Crystal record: SnSi4Ge5 (I-4)

The starting structure is that of SiGe (F-43m), with 1/5 of the Si replaced by Sn in one ordered arrangement.

GPAW relaxed the cell in LDA, with GPAW's LDA PAW data sets, plane waves to 550 eV, Gaussian smearing of 0.02 eV. A copy was also relaxed with the machine-learned potential PET-MAD-S 1.6+D3(BJ).

Computing times, on virtual CPUs of a shared server
Method | k-points | One run
LDA (GPAW) | 5×5×5 | 1.7 min on 2 CPUs
rSCAN (VASP) | 5×5×5 | not given
PET-MAD-S 1.6+D3(BJ) | n/a | under 1 s on 1 CPU
One run is the wall time to compute the 10-atom cell from scratch, at fixed geometry with those k-points, plus any analysis of its bands, orbitals and charges, which differs between methods.

The hardness isn't simulated, but is estimated as 0.151 times the shear modulus, by Teter's empirical rule. In tests on known covalent crystals, that was typically within 20% of the measured hardness, and at times 50% off. It leaves out the hardening of real samples by alloying, dopants and other defects.

data_SnSi4Ge5
_symmetry_space_group_name_H-M 'I-4'
_symmetry_Int_Tables_number 82
_cell_length_a 8.865
_cell_length_b 8.865
_cell_length_c 5.614
_cell_angle_alpha 90
_cell_angle_beta 90
_cell_angle_gamma 90
loop_
_atom_site_label
_atom_site_fract_x
_atom_site_fract_y
_atom_site_fract_z
Si1 0.6002 0.1954 0.001
Ge1 0.3934 0.2886 0.2293
Ge2 0 0.5 0.25
Sn1 0 0 0

Si has 4 Ge at 2.38 to 2.40 Å; Sn has 4 Ge at 2.59 Å.

At 0 K, LDA finds no imaginary vibration at the zone centre. In LDA it is unstable against its elements.

Property | Method and value
Formation energy (eV/atom) | LDA gives 0.032, PET-MAD-S 1.6+D3(BJ) gives 0.027
Bulk modulus (GPa) | LDA gives 79, PET-MAD-S 1.6+D3(BJ) gives 74
Vickers hardness estimate (GPa) | LDA gives 8.0, PET-MAD-S 1.6+D3(BJ) gives 6.4
Shear modulus (GPa) | LDA gives 53, PET-MAD-S 1.6+D3(BJ) gives 43